Relaxed structures: V4GaS8

Films of V4GaS8 with (001) faces were cut to different thicknesses. Each has the bulk's composition, and bare surfaces. The in-plane lattice was held at the bulk's, and all atoms relaxed.

V4GaS8 (F-43m), spin-polarized, relaxed in PBE (GPAW):
{"group": "F-43m", "cell": {"a": 9.752}, "sites": [["Ga", "4d", 0.25, 0.25, 0.75], ["S", "16e", 0.1128, 0.1128, 0.8872], ["S", "16e", 0.1213, 0.1213, 0.3787], ["V", "16e", 0.1439, 0.1439, 0.1439]]}

The (001) surface of V4GaS8 (F-43m), 4.9 Å film, spin-polarized, relaxed in PBE (GPAW):
13
Lattice="6.8954 0 0 0 6.8954 0 0 0 15.6757" pbc="T T F"
S 1.657 0.021 6.415
S 5.239 0.021 6.415
S 1.481 3.469 6.535
S 5.414 3.469 6.535
V 0 1.563 6.998
V 0 5.374 6.998
Ga 3.448 3.469 7.838
V 1.542 0.021 8.677
V 5.354 0.021 8.677
S 3.448 1.502 9.141
S 3.448 5.435 9.141
S 0 1.678 9.26
S 0 5.26 9.26

The (001) surface of V4GaS8 (F-43m), 9.8 Å film, spin-polarized, relaxed in PBE (GPAW):
26
Lattice="6.8954 0 0 0 6.8954 0 0 0 20.5508" pbc="T T F"
S 1.466 3.469 6.436
S 5.429 3.469 6.436
S 1.69 0.021 6.583
S 5.206 0.021 6.583
V 0 1.554 7
V 0 5.383 7
Ga 3.448 3.469 7.671
V 1.508 0.021 8.939
V 5.387 0.021 8.939
S 3.448 1.595 9.125
S 3.448 5.342 9.125
S 0 1.78 9.21
S 0 5.157 9.21
S 1.689 3.469 11.341
S 5.206 3.469 11.341
S 1.874 0.021 11.425
S 5.022 0.021 11.425
V 3.448 1.961 11.612
V 3.448 4.977 11.612
Ga 0 0.021 12.88
V 1.914 3.469 13.551
V 4.981 3.469 13.551
S 3.448 1.779 13.967
S 3.448 5.158 13.967
S 0 2.002 14.115
S 0 4.935 14.115
